Relaxed structures from a DFT study of interstitial Si in In2O3 (Ia-3)

They can include metastable forms and reference structures, such as a clean host or a free molecule. Learned potentials proposed many of the starting structures, and made any amorphous part.

A periodic cell (In32O48Si, charge +2), relaxed in r2SCAN:
81
Lattice="0 0 -10.1568 0 10.1568 0 10.1568 0 0" pbc="T T T"
O 3.708 1.34 -9.206
O 6.461 3.763 -9.203
O 1.408 6.458 -9.182
O 8.746 8.756 -9.139
O 6.49 1.043 -8.809
O 0.916 3.676 -8.843
O 8.749 5.933 -8.8
O 6.014 6.494 -8.819
O 4.145 8.69 -8.848
O 3.689 4.098 -8.745
O 9.691 1.019 -8.556
O 1.374 9.259 -8.6
In 5.068 2.603 -7.973
In 10.039 7.35 -7.972
In 3.229 0.002 -7.619
In 7.791 0.001 -7.616
In 2.203 5.079 -7.619
In 7.202 5.079 -7.619
Si 0.434 10.155 -7.618
In 10.039 2.807 -7.266
In 5.068 7.557 -7.264
O 9.692 9.136 -6.678
O 1.376 0.897 -6.64
O 3.688 6.062 -6.491
O 4.146 1.469 -6.389
O 6.014 3.665 -6.419
O 8.748 4.223 -6.441
O 0.915 6.478 -6.396
O 6.492 9.116 -6.422
O 8.749 1.401 -6.094
O 1.408 3.698 -6.054
O 6.461 6.395 -6.036
O 3.708 8.819 -6.033
In 2.585 2.244 -5.061
In 7.568 2.924 -5.063
In 5.031 5.086 -5.068
In 2.511 7.313 -5.068
In 5.085 0.01 -5.028
In 0.013 5.063 -5.011
In 7.447 7.851 -4.911
In 10.01 0.151 -4.794
O 6.515 1.343 -4.121
O 3.633 3.77 -4.105
O 8.723 6.415 -4.109
O 1.359 8.876 -4.106
O 3.733 0.985 -3.665
O 1.02 1.51 -3.747
O 9.165 3.64 -3.73
O 6.387 4.126 -3.651
O 1.342 6.061 -3.65
O 4.079 6.523 -3.742
O 5.965 8.739 -3.687
O 8.726 9.135 -3.646
In 5.046 2.574 -2.903
In 0.005 7.579 -2.895
In 2.24 -0.001 -2.541
In 7.189 0 -2.54
In 2.873 5.079 -2.54
In 7.928 5.079 -2.54
In 0.005 2.578 -2.186
In 5.046 7.582 -2.176
O 8.727 1.022 -1.432
O 5.967 1.419 -1.391
O 1.341 4.098 -1.43
O 6.388 6.032 -1.431
O 9.165 6.521 -1.35
O 3.734 9.171 -1.416
O 4.079 3.634 -1.339
O 1.02 8.648 -1.334
O 1.361 1.282 -0.975
O 8.723 3.742 -0.974
O 3.634 6.387 -0.974
O 6.514 8.815 -0.957
In 10.012 10.007 -0.283
In 7.451 2.304 -0.165
In 0.012 5.093 -0.071
In 5.084 10.147 -0.052
In 2.512 2.845 -0.014
In 5.032 5.071 -0.013
In 7.568 7.234 -0.017
In 2.585 7.913 -0.018

A periodic cell (In32O48Si, charge +4), relaxed in r2SCAN:
81
Lattice="0 0 -10.1568 0 10.1568 0 10.1568 0 0" pbc="T T T"
O 3.715 1.342 -9.202
O 6.464 3.759 -9.202
O 1.41 6.461 -9.188
O 8.757 8.762 -9.147
O 6.509 1.042 -8.813
O 0.913 3.676 -8.834
O 8.752 5.947 -8.792
O 6.018 6.493 -8.816
O 4.145 8.693 -8.846
O 3.688 4.098 -8.745
O 1.374 9.271 -8.603
O 9.684 1.026 -8.548
In 5.065 2.606 -7.972
In 10.054 7.357 -7.984
Si 0.43 0.002 -7.619
In 3.233 0 -7.618
In 7.8 0.001 -7.617
In 2.204 5.079 -7.619
In 7.202 5.079 -7.618
In 10.054 2.802 -7.251
In 5.064 7.551 -7.265
O 9.686 9.134 -6.689
O 1.375 0.891 -6.638
O 3.688 6.06 -6.491
O 4.147 1.465 -6.391
O 6.018 3.665 -6.421
O 8.751 4.211 -6.445
O 0.912 6.482 -6.402
O 6.509 9.115 -6.423
O 8.756 1.396 -6.089
O 1.411 3.697 -6.047
O 6.463 6.399 -6.035
O 3.715 8.816 -6.035
In 2.584 2.242 -5.056
In 7.568 2.926 -5.06
In 5.03 5.083 -5.068
In 2.517 7.306 -5.066
In 5.082 0.012 -5.027
In 0.011 5.065 -5.012
In 7.428 7.844 -4.891
In 10.02 0.135 -4.805
O 6.515 1.341 -4.124
O 3.632 3.768 -4.107
O 8.721 6.42 -4.111
O 1.359 8.869 -4.106
O 3.726 0.986 -3.667
O 1.004 1.497 -3.747
O 9.165 3.642 -3.727
O 6.389 4.125 -3.652
O 1.341 6.059 -3.656
O 4.083 6.522 -3.742
O 5.958 8.744 -3.682
O 8.721 9.14 -3.66
In 5.042 2.576 -2.907
In 0.006 7.574 -2.897
In 2.237 -0.001 -2.541
In 7.183 0 -2.54
In 2.874 5.079 -2.54
In 7.926 5.078 -2.539
In 0.006 2.583 -2.183
In 5.042 7.581 -2.172
O 8.722 1.015 -1.42
O 5.959 1.413 -1.397
O 1.341 4.098 -1.425
O 6.39 6.033 -1.429
O 9.165 6.515 -1.352
O 3.726 9.171 -1.413
O 4.082 3.635 -1.338
O 1.003 8.658 -1.334
O 1.36 1.288 -0.974
O 8.722 3.737 -0.968
O 3.632 6.389 -0.974
O 6.515 8.816 -0.955
In 10.022 10.021 -0.275
In 7.43 2.312 -0.188
In 0.012 5.092 -0.068
In 5.081 10.145 -0.054
In 2.517 2.853 -0.015
In 5.03 5.074 -0.013
In 7.568 7.231 -0.02
In 2.584 7.913 -0.025

A periodic cell (In32O48Si), relaxed in r2SCAN:
81
Lattice="0 0 -10.1568 0 10.1568 0 10.1568 0 0" pbc="T T T"
In 5.056 5.065 -10.143
In 7.501 7.157 -10.105
In 5.163 10.156 -10.146
In 2.574 2.943 -10.021
Si 0.907 0.913 -9.244
O 3.862 1.398 -9.235
O 6.537 3.764 -9.196
O 1.412 6.585 -9.147
O 8.606 8.721 -9.101
O 9.424 1.243 -8.996
O 1.179 9.435 -8.906
O 0.929 3.871 -8.767
O 5.977 6.485 -8.786
O 4.049 8.799 -8.793
O 6.58 1.016 -8.749
O 3.757 4.147 -8.659
O 8.793 6.04 -8.725
In 5.167 2.571 -7.948
In 10.101 7.614 -7.921
In 2.941 0.143 -7.586
In 7.295 5.08 -7.585
In 2.217 5.17 -7.593
In 7.996 10.152 -7.584
In 5.069 7.654 -7.267
In 0.152 2.571 -7.224
O 8.871 4.089 -6.523
O 3.76 6.088 -6.479
O 6.419 9.209 -6.514
O 4.147 1.505 -6.406
O 6.09 3.682 -6.404
O 0.969 6.536 -6.397
O 9.204 8.753 -6.376
O 1.404 0.924 -6.287
O 8.803 1.368 -6.117
O 3.643 8.866 -6.07
O 1.509 3.756 -6.017
O 6.514 6.438 -6.049
In 5.066 0.021 -5.109
In 7.657 2.895 -5.097
In 0.022 5.053 -5.098
In 5.103 5.1 -5.063
In 2.578 7.293 -5.08
In 7.613 7.96 -5.072
In 10.155 0.015 -4.996
In 2.573 2.216 -4.992
O 6.488 1.376 -4.187
O 3.685 3.76 -4.074
O 8.739 6.395 -4.14
O 1.44 8.793 -4.118
O 6.024 8.736 -3.767
O 9.212 3.647 -3.745
O 6.441 4.112 -3.652
O 1.378 5.977 -3.676
O 4.115 6.512 -3.724
O 3.767 0.968 -3.625
O 1.017 1.413 -3.575
O 8.839 9.187 -3.565
In 0.059 7.502 -3.002
In 5.084 2.578 -2.87
In 7.16 0.058 -2.662
In 7.962 5.09 -2.552
In 2.899 5.069 -2.508
In 2.241 10.104 -2.544
In 10.155 2.579 -2.163
In 5.091 7.613 -2.202
O 8.726 1.059 -1.558
O 6.042 1.437 -1.369
O 1.37 4.053 -1.366
O 6.397 6.024 -1.428
O 1.055 8.614 -1.435
O 3.785 9.202 -1.409
O 4.093 3.642 -1.296
O 9.188 6.599 -1.324
O 8.754 3.786 -0.961
O 3.648 6.42 -0.952
O 6.599 8.84 -0.973
In 9.4 9.406 -0.754
O 1.259 1.187 -0.72
In 7.617 2.239 -0.061
In 0.016 5.165 -0.009
In 2.577 7.999 -0.009

A periodic cell (In32O48Si, charge +1, atomic moments summing to 0.7 μB), relaxed in r2SCAN:
81
Lattice="0 0 -10.1568 0 10.1568 0 10.1568 0 0" pbc="T T T"
In 5.149 0.004 -10.143
In 2.607 2.971 -10.08
In 5.064 5.076 -10.144
In 7.507 7.155 -10.094
Si 0.88 0.88 -9.281
O 3.779 1.381 -9.214
O 6.526 3.764 -9.193
O 1.409 6.566 -9.146
O 8.635 8.73 -9.107
O 9.459 1.277 -8.943
O 1.224 9.46 -8.882
O 6.567 1.016 -8.752
O 0.95 3.779 -8.782
O 5.984 6.485 -8.781
O 4.062 8.781 -8.792
O 3.757 4.147 -8.676
O 8.799 6.027 -8.721
In 5.146 2.57 -7.947
In 10.098 7.597 -7.911
In 2.971 0.084 -7.556
In 2.216 5.146 -7.592
In 7.281 5.08 -7.584
In 7.984 10.151 -7.577
In 5.077 7.639 -7.256
In 0.086 2.606 -7.192
O 8.849 4.113 -6.504
O 3.758 6.076 -6.483
O 6.42 9.204 -6.506
O 1.382 0.949 -6.382
O 4.147 1.487 -6.405
O 6.077 3.68 -6.406
O 0.97 6.526 -6.398
O 9.201 8.754 -6.375
O 8.783 1.37 -6.101
O 1.489 3.757 -6.016
O 6.517 6.438 -6.041
O 3.659 8.848 -6.049
In 5.077 0.019 -5.098
In 7.64 2.907 -5.087
In 0.02 5.063 -5.086
In 5.1 5.099 -5.063
In 2.579 7.28 -5.082
In 7.616 7.962 -5.062
In 0.005 0.018 -5.014
In 2.571 2.216 -5.015
O 6.486 1.382 -4.179
O 3.681 3.757 -4.086
O 8.74 6.405 -4.128
O 1.443 8.798 -4.133
O 6.035 8.74 -3.756
O 9.205 3.655 -3.743
O 1.382 5.984 -3.677
O 4.123 6.516 -3.725
O 3.765 0.969 -3.635
O 1.017 1.409 -3.595
O 6.439 4.121 -3.647
O 8.849 9.196 -3.543
In 0.069 7.507 -3.006
In 5.082 2.579 -2.882
In 7.157 0.069 -2.657
In 2.251 10.098 -2.564
In 2.908 5.076 -2.524
In 7.963 5.1 -2.548
In 10.151 2.584 -2.179
In 5.101 7.615 -2.2
O 8.733 1.054 -1.527
O 6.029 1.441 -1.364
O 1.371 4.062 -1.382
O 6.406 6.035 -1.423
O 1.052 8.638 -1.429
O 3.788 9.199 -1.408
O 4.114 3.659 -1.315
O 9.197 6.619 -1.314
O 8.754 3.787 -0.963
O 3.656 6.42 -0.959
O 6.623 8.849 -0.965
In 9.372 9.376 -0.785
O 1.282 1.224 -0.7
In 7.598 2.251 -0.064
In 0.019 5.147 -0.002
In 2.584 7.984 -0.012

A periodic cell (In32O48Si, charge +3, atomic moments summing to 0.7 μB), relaxed in r2SCAN:
81
Lattice="0 0 -10.1568 0 10.1568 0 10.1568 0 0" pbc="T T T"
O 3.711 1.34 -9.204
O 6.463 3.76 -9.202
O 1.409 6.46 -9.186
O 8.751 8.758 -9.143
O 6.499 1.042 -8.81
O 0.914 3.675 -8.839
O 8.751 5.94 -8.796
O 6.016 6.494 -8.817
O 4.145 8.692 -8.847
O 3.689 4.097 -8.744
O 9.688 1.021 -8.553
O 1.375 9.263 -8.6
In 5.067 2.604 -7.973
In 10.046 7.354 -7.978
Si 0.432 -0.001 -7.618
In 3.23 0.001 -7.618
In 7.796 0.001 -7.618
In 2.203 5.079 -7.619
In 7.202 5.079 -7.619
In 10.046 2.803 -7.26
In 5.066 7.554 -7.264
O 9.689 9.135 -6.683
O 1.375 0.894 -6.639
O 3.688 6.061 -6.492
O 4.146 1.467 -6.39
O 6.016 3.665 -6.42
O 8.75 4.217 -6.443
O 0.913 6.48 -6.399
O 6.501 9.116 -6.423
O 8.752 1.399 -6.092
O 1.409 3.697 -6.051
O 6.463 6.397 -6.036
O 3.712 8.818 -6.034
In 2.585 2.243 -5.059
In 7.568 2.925 -5.061
In 5.03 5.085 -5.068
In 2.514 7.31 -5.067
In 5.083 0.011 -5.027
In 0.012 5.064 -5.011
In 7.439 7.848 -4.903
In 10.015 0.144 -4.8
O 6.515 1.342 -4.122
O 3.633 3.769 -4.106
O 8.722 6.418 -4.111
O 1.359 8.873 -4.106
O 3.73 0.986 -3.666
O 1.012 1.505 -3.747
O 9.165 3.641 -3.729
O 6.388 4.125 -3.651
O 1.342 6.06 -3.653
O 4.08 6.523 -3.742
O 5.962 8.741 -3.685
O 8.724 9.139 -3.653
In 5.045 2.575 -2.905
In 0.005 7.577 -2.897
In 2.239 0 -2.541
In 7.186 0 -2.539
In 2.873 5.079 -2.54
In 7.927 5.078 -2.54
In 0.005 2.58 -2.184
In 5.044 7.582 -2.175
O 8.725 1.018 -1.426
O 5.964 1.416 -1.394
O 1.341 4.098 -1.427
O 6.388 6.032 -1.43
O 9.165 6.518 -1.352
O 3.73 9.171 -1.415
O 4.08 3.634 -1.338
O 1.012 8.653 -1.333
O 1.36 1.285 -0.975
O 8.722 3.74 -0.972
O 3.633 6.388 -0.973
O 6.515 8.815 -0.956
In 10.016 10.013 -0.279
In 7.441 2.309 -0.176
In 0.012 5.093 -0.07
In 5.083 10.146 -0.053
In 2.514 2.849 -0.014
In 5.031 5.072 -0.012
In 7.568 7.231 -0.019
In 2.585 7.914 -0.021

A periodic cell (In64O96Si, charge +4), relaxed in r2SCAN:
161
Lattice="-10.1568 -10.1568 0 -10.1568 0 -10.1568 0 -10.1568 -10.1568" pbc="T T T"
O -11.543 -11.556 -19.307
O -14.265 -13.839 -18.971
O -16.609 -16.232 -18.899
O -10.598 -9.142 -18.691
In -13.057 -15.291 -17.782
In -12.484 -10.155 -17.773
Si -9.682 -10.156 -17.773
In -15.242 -12.736 -17.446
In -10.231 -7.367 -17.381
O -10.596 -11.171 -16.855
O -8.755 -9.267 -16.794
O -16.567 -14.28 -16.658
O -14.262 -16.675 -16.575
O -13.766 -11.209 -16.588
O -16.165 -18.836 -16.54
O -18.879 -16.613 -16.194
O -13.814 -13.926 -16.219
O -11.541 -8.758 -16.237
In -12.679 -17.444 -15.244
In -15.232 -15.251 -15.24
In -20.289 -15.203 -15.182
In -17.744 -13.03 -15.229
In -7.55 -7.918 -15.21
In -12.879 -12.476 -15.055
In -10.277 -10.025 -14.959
O -13.792 -18.969 -14.252
O -16.644 -16.553 -14.259
O -11.572 -13.897 -14.277
O -8.784 -11.445 -14.276
O -13.782 -8.822 -14.29
O -11.126 -16.659 -13.882
O -16.174 -13.812 -13.897
O -14.341 -11.55 -13.854
O -11.588 -11.188 -13.863
O -9.132 -8.654 -13.923
O -11.116 -6.513 -13.9
O -13.878 -16.207 -13.82
O -18.942 -14.26 -13.797
O -8.819 -14.26 -13.824
O -6.415 -9.186 -13.821
In -15.236 -17.755 -13.063
In -10.134 -12.721 -13.03
In -17.405 -15.235 -12.696
In -12.352 -15.237 -12.697
In -7.922 -10.163 -12.679
In -2.907 -10.18 -12.709
In -13.064 -10.133 -12.683
In -12.358 -5.079 -12.694
In -10.135 -17.753 -12.362
In -5.082 -12.714 -12.353
In -15.235 -12.715 -12.329
In -10.141 -7.595 -12.336
O -8.82 -16.213 -11.57
O -13.878 -14.265 -11.574
O -16.571 -11.127 -11.572
O -6.401 -11.142 -11.58
O -11.47 -9.202 -11.628
O -8.785 -6.053 -11.595
O -11.588 -19.285 -11.527
O -11.126 -13.816 -11.512
O -19.289 -11.659 -11.469
O -9.176 -11.582 -11.512
O -4.184 -8.763 -11.539
O -14.25 -8.713 -11.512
O -6.017 -6.501 -11.495
O -11.117 -3.643 -11.491
O -11.572 -16.576 -11.116
O -16.645 -13.916 -11.133
O -6.508 -13.904 -11.125
O -13.792 -11.501 -11.14
O -3.625 -11.491 -11.102
O -8.711 -8.816 -11.145
O -11.575 -6.423 -11.141
In -2.722 -7.839 -10.336
In -7.642 -17.459 -10.163
In -15.23 -15.218 -10.153
In -10.146 -15.201 -10.167
In -12.676 -13.028 -10.151
In -17.707 -12.393 -10.183
In -7.607 -12.36 -10.152
In -15.189 -10.152 -10.202
In -10.139 -10.164 -10.161
In -5.081 -10.174 -10.165
In -12.672 -7.967 -10.164
In -7.586 -7.283 -10.163
In -10.131 -5.109 -10.21
In -12.729 -2.928 -10.181
O -8.723 -13.895 -9.18
O -11.561 -11.497 -9.182
O -16.619 -8.821 -9.214
O -6.442 -8.808 -9.181
O -13.816 -6.427 -9.218
O -3.657 -6.388 -9.174
O -8.721 -3.699 -9.197
O -16.165 -11.635 -8.853
O -9.24 -16.664 -8.822
O -14.26 -13.794 -8.818
O -6.005 -11.572 -8.808
O -3.61 -9.104 -8.803
O -11.111 -8.735 -8.835
O -9.165 -6.485 -8.83
O -11.539 -4.209 -8.793
O -11.488 -14.268 -8.729
O -8.787 -11.131 -8.738
O -13.89 -9.193 -8.74
O -6.409 -6.033 -8.735
O -8.757 -0.888 -8.599
In -15.205 -7.584 -7.989
In -10.232 -2.791 -8.01
In -10.143 -12.693 -7.946
In -5.085 -7.577 -7.945
In -7.943 -15.215 -7.628
In -17.042 -10.157 -7.619
In -12.34 -10.158 -7.618
In -7.258 -10.157 -7.618
In -7.941 -5.098 -7.608
In -2.898 -5.024 -7.611
In -10.142 -7.623 -7.292
In -5.048 -2.573 -7.247
O -13.89 -11.121 -6.496
O -8.787 -9.185 -6.497
O -11.489 -6.049 -6.509
O -6.45 -4.082 -6.494
O -9.167 -13.828 -6.406
O -11.112 -11.583 -6.401
O -6.005 -8.743 -6.427
O -4.107 -6.473 -6.421
O -1.381 -5.949 -6.442
O -9.24 -3.652 -6.413
O -6.442 -11.505 -6.053
O -11.562 -8.819 -6.056
O -8.724 -6.42 -6.057
O -3.658 -3.73 -6.018
O -6.462 -1.336 -6.022
In -12.673 -12.348 -5.071
In -10.141 -10.151 -5.077
In -5.081 -10.138 -5.07
In -7.608 -7.955 -5.083
In -2.571 -7.228 -5.051
In -10.147 -5.116 -5.069
In -5.099 -5.059 -5.063
In -7.641 -2.856 -5.072
In -5.032 -0.005 -5.034
O -8.711 -11.497 -4.091
O -6.506 -6.411 -4.112
O -1.419 -3.735 -4.093
O -6.402 -9.17 -3.655
O -9.178 -8.733 -3.724
O -6.075 -3.633 -3.74
O -4.093 -1.443 -3.723
O -11.47 -11.112 -3.608
O -3.751 -6.035 -3.643
In -10.142 -12.719 -2.899
In -5.082 -7.598 -2.882
In -7.923 -10.151 -2.557
In -7.281 -5.08 -2.54
O -3.752 -4.121 -1.434
O -6.076 -6.526 -1.339
O -8.785 -8.87 -0.959
In -10.277 -10.291 -0.272
In -5.101 -5.097 -0.015

A periodic cell (In32O48Si, charge +4), relaxed in r2SCAN:
81
Lattice="0 0 -10.1568 0 10.1568 0 10.1568 0 0" pbc="T T T"
In 0.009 0.034 -10.066
In 7.601 2.225 -10.104
In 2.498 2.931 -10.136
In 5.043 5.119 -10.121
In 2.517 7.975 -10.148
O 3.676 1.411 -9.236
O 6.478 3.758 -9.174
O 1.403 6.431 -9.212
O 8.709 8.796 -9.233
O 6.397 0.961 -8.765
O 0.953 3.681 -8.808
O 8.758 5.968 -8.785
O 6.031 6.519 -8.801
O 4.087 8.747 -8.848
O 9.158 1.421 -8.681
O 3.728 4.128 -8.688
O 1.254 9.23 -8.461
In 10.048 7.48 -8.103
In 5.11 2.584 -7.972
In 3.038 0.095 -7.737
In 7.901 10.094 -7.669
In 2.194 5.129 -7.632
In 7.244 5.086 -7.62
In 0.042 2.572 -7.256
In 5.036 7.602 -7.301
O 1.529 1.081 -6.545
O 8.837 4.106 -6.501
O 3.74 6.046 -6.484
O 9.086 8.599 -6.527
O 6.348 9.214 -6.466
O 4.239 1.431 -6.398
O 6.066 3.658 -6.375
O 0.965 6.661 -6.396
O 3.486 8.838 -6.085
O 1.422 3.808 -6.034
O 6.482 6.426 -6.035
In 0.749 9.409 -5.992
O 9.001 1.098 -5.922
In 2.639 2.312 -5.179
In 5.078 5.093 -5.057
In 0.013 5.186 -5.071
In 7.556 7.982 -5.088
In 4.911 10.049 -5.074
In 7.642 3.158 -5.037
In 2.624 7.176 -5.012
Si 9.093 0.761 -4.315
O 3.623 3.793 -4.07
O 8.716 6.552 -4.081
O 1.469 8.814 -4.128
O 0.404 1.276 -3.762
O 7.671 1.442 -3.832
O 8.871 9.361 -3.785
O 3.661 1.049 -3.688
O 9.236 3.835 -3.702
O 4.167 6.52 -3.708
O 6.055 8.913 -3.694
O 6.36 4.065 -3.592
O 1.353 6.099 -3.625
In 0.021 7.643 -2.857
In 4.958 2.644 -2.767
In 2.119 0.022 -2.531
In 2.844 5.133 -2.477
In 7.936 5.143 -2.506
In 7.248 10.11 -2.309
In 5.042 7.647 -2.164
In 10.071 2.614 -2.112
O 3.69 9.23 -1.454
O 5.99 1.452 -1.411
O 1.302 4.124 -1.423
O 6.379 6.069 -1.428
O 8.796 0.945 -1.275
O 4.042 3.725 -1.275
O 9.18 6.547 -1.337
O 0.946 8.774 -1.296
O 1.398 1.378 -1.017
O 8.668 3.759 -0.951
O 3.631 6.461 -0.949
O 6.429 8.797 -0.908
In 5.027 0.039 -0.041
In 10.134 5.072 -0.027
In 7.577 7.249 -0.009

A periodic cell (In32O48Si, charge +4), relaxed in HSE06:
81
Lattice="0 0 -10.1568 0 10.1568 0 10.1568 0 0" pbc="T T T"
O 3.735 1.344 -9.202
O 6.448 3.757 -9.205
O 1.408 6.462 -9.196
O 8.768 8.762 -9.158
O 6.533 1.042 -8.813
O 0.908 3.68 -8.823
O 8.75 5.961 -8.783
O 6.022 6.487 -8.812
O 4.142 8.694 -8.844
O 3.679 4.095 -8.747
O 1.394 9.283 -8.6
O 9.709 1.019 -8.532
In 5.066 2.61 -7.973
In 10.068 7.368 -8.005
Si 0.46 0.001 -7.619
In 3.241 0 -7.619
In 7.823 0 -7.618
In 2.196 5.079 -7.619
In 7.202 5.079 -7.618
In 5.066 7.547 -7.265
In 10.068 2.789 -7.231
O 9.71 9.139 -6.705
O 1.395 0.877 -6.639
O 8.75 4.197 -6.454
O 3.679 6.062 -6.49
O 4.144 1.463 -6.393
O 6.023 3.671 -6.425
O 0.908 6.478 -6.414
O 6.533 9.115 -6.423
O 8.767 1.395 -6.079
O 1.408 3.696 -6.041
O 6.448 6.4 -6.031
O 3.735 8.814 -6.035
In 7.57 2.915 -5.061
In 5.026 5.08 -5.067
In 2.516 7.306 -5.067
In 5.085 0.018 -5.027
In 2.581 2.243 -5.05
In 10.15 5.08 -5.023
In 7.415 7.847 -4.888
In 10.026 0.115 -4.815
O 6.505 1.34 -4.116
O 3.632 3.766 -4.101
O 8.71 6.431 -4.101
O 1.361 8.857 -4.086
O 0.992 1.488 -3.758
O 3.719 0.99 -3.669
O 9.161 3.66 -3.729
O 6.389 4.113 -3.657
O 1.331 6.06 -3.663
O 4.072 6.515 -3.74
O 5.958 8.747 -3.68
O 8.719 9.143 -3.672
In 5.036 2.578 -2.904
In 0.002 7.57 -2.886
In 2.232 0 -2.54
In 7.191 0 -2.54
In 2.862 5.079 -2.54
In 7.921 5.078 -2.54
In 0.002 2.587 -2.195
In 5.036 7.579 -2.175
O 8.72 1.014 -1.408
O 5.958 1.41 -1.4
O 1.33 4.097 -1.417
O 6.39 6.044 -1.423
O 9.161 6.497 -1.351
O 3.719 9.168 -1.412
O 4.073 3.643 -1.34
O 0.993 8.669 -1.322
O 1.362 1.3 -0.994
O 8.71 3.727 -0.978
O 3.633 6.392 -0.98
O 6.505 8.817 -0.964
In 10.027 10.042 -0.265
In 7.415 2.31 -0.192
In 10.15 5.077 -0.057
In 5.085 10.139 -0.053
In 2.516 2.852 -0.013
In 5.026 5.078 -0.013
In 7.57 7.242 -0.019
In 2.581 7.913 -0.031

A periodic cell (In32O48Si, charge +3, net moment 1 μB), relaxed in HSE06:
81
Lattice="0 0 -10.1568 0 10.1568 0 10.1568 0 0" pbc="T T T"
O 3.731 1.343 -9.204
O 6.447 3.76 -9.206
O 1.407 6.46 -9.192
O 8.763 8.76 -9.155
O 6.524 1.043 -8.811
O 0.91 3.678 -8.828
O 8.75 5.955 -8.787
O 6.021 6.488 -8.813
O 4.143 8.692 -8.845
O 3.68 4.095 -8.745
O 1.397 9.277 -8.597
O 9.714 1.015 -8.536
In 5.068 2.608 -7.973
In 10.061 7.365 -7.999
Si 0.464 -0.001 -7.619
In 3.24 0 -7.618
In 7.819 0 -7.618
In 2.196 5.079 -7.619
In 7.202 5.079 -7.619
In 5.067 7.55 -7.264
In 10.061 2.792 -7.239
O 9.715 9.141 -6.701
O 1.397 0.879 -6.643
O 8.749 4.202 -6.453
O 3.68 6.064 -6.49
O 4.143 1.466 -6.392
O 6.021 3.67 -6.423
O 0.91 6.477 -6.41
O 6.526 9.116 -6.422
O 8.764 1.397 -6.081
O 1.407 3.698 -6.045
O 6.447 6.398 -6.032
O 3.731 8.815 -6.034
In 2.581 2.245 -5.053
In 7.57 2.914 -5.062
In 5.026 5.081 -5.067
In 2.513 7.309 -5.068
In 5.086 0.018 -5.028
In 10.151 5.08 -5.022
In 7.42 7.848 -4.893
In 10.022 0.121 -4.81
O 6.506 1.34 -4.114
O 3.632 3.767 -4.1
O 8.71 6.427 -4.1
O 1.362 8.861 -4.086
O 0.999 1.494 -3.76
O 3.723 0.99 -3.668
O 9.161 3.659 -3.731
O 6.388 4.114 -3.656
O 1.33 6.061 -3.66
O 4.071 6.515 -3.74
O 5.959 8.744 -3.681
O 8.722 9.14 -3.665
In 5.038 2.577 -2.902
In 0.001 7.573 -2.884
In 2.235 0 -2.541
In 7.193 0 -2.539
In 2.861 5.079 -2.54
In 7.921 5.078 -2.54
In 0.001 2.585 -2.196
In 5.037 7.58 -2.177
O 8.722 1.018 -1.414
O 5.96 1.412 -1.398
O 1.33 4.097 -1.42
O 6.388 6.043 -1.425
O 3.723 9.167 -1.413
O 4.071 3.642 -1.34
O 9.161 6.5 -1.349
O 1 8.664 -1.321
O 1.363 1.297 -0.996
O 8.71 3.73 -0.981
O 3.632 6.39 -0.979
O 6.506 8.818 -0.964
In 10.023 10.036 -0.27
In 7.422 2.308 -0.185
In 10.151 5.077 -0.059
In 5.085 10.14 -0.052
In 2.514 2.848 -0.013
In 5.026 5.077 -0.013
In 7.57 7.243 -0.018
In 2.581 7.913 -0.027

A periodic cell (In32O48Si), relaxed in HSE06:
81
Lattice="0 0 -10.1568 0 10.1568 0 10.1568 0 0" pbc="T T T"
In 5.146 0.002 -10.153
In 5.058 5.081 -10.145
In 7.52 7.176 -10.139
In 2.589 2.962 -10.029
Si 0.938 0.948 -9.21
O 3.868 1.41 -9.234
O 6.52 3.765 -9.196
O 1.4 6.605 -9.137
O 8.617 8.715 -9.109
O 9.456 1.236 -8.982
O 1.197 9.473 -8.911
O 6.598 1.024 -8.762
O 0.931 3.877 -8.757
O 5.988 6.498 -8.797
O 4.039 8.807 -8.788
O 3.747 4.162 -8.674
O 8.785 6.035 -8.734
In 5.162 2.578 -7.955
In 10.084 7.585 -7.917
In 2.957 0.136 -7.572
In 7.286 5.085 -7.592
In 2.21 5.163 -7.585
In 7.997 10.15 -7.585
In 5.069 7.649 -7.27
In 0.149 2.584 -7.206
O 8.858 4.097 -6.508
O 3.752 6.088 -6.475
O 6.425 9.204 -6.516
O 4.163 1.489 -6.416
O 6.091 3.687 -6.413
O 0.97 6.519 -6.397
O 9.204 8.75 -6.399
O 1.416 0.922 -6.276
O 8.812 1.373 -6.127
O 6.503 6.439 -6.056
O 3.659 8.852 -6.062
O 1.493 3.746 -6.001
In 5.082 0.017 -5.106
In 7.654 2.891 -5.097
In 0.019 5.056 -5.083
In 5.102 5.099 -5.064
In 2.573 7.284 -5.074
In 7.612 7.957 -5.085
In 0.002 0.006 -5.011
In 2.582 2.208 -4.997
O 6.502 1.365 -4.176
O 3.691 3.751 -4.074
O 8.732 6.397 -4.135
O 1.431 8.783 -4.122
O 6.027 8.729 -3.765
O 9.207 3.646 -3.74
O 6.443 4.107 -3.663
O 1.366 5.989 -3.664
O 4.109 6.5 -3.723
O 3.768 0.968 -3.641
O 1.026 1.4 -3.555
O 8.823 9.187 -3.633
In 0.024 7.521 -2.983
In 5.091 2.572 -2.879
In 7.177 0.023 -2.643
In 7.96 5.077 -2.552
In 2.244 10.085 -2.575
In 2.894 5.069 -2.514
In 10.151 2.58 -2.164
In 5.077 7.611 -2.203
O 8.719 1.053 -1.55
O 6.036 1.428 -1.378
O 1.374 4.044 -1.359
O 6.398 6.027 -1.434
O 1.048 8.626 -1.44
O 3.761 9.203 -1.411
O 4.102 3.66 -1.31
O 9.19 6.53 -1.339
O 8.751 3.763 -0.96
O 3.645 6.425 -0.957
O 6.528 8.824 -0.972
O 1.254 1.209 -0.681
In 9.502 9.512 -0.651
In 7.587 2.242 -0.078
In 0.009 5.15 -0.006
In 2.576 8 -0.011
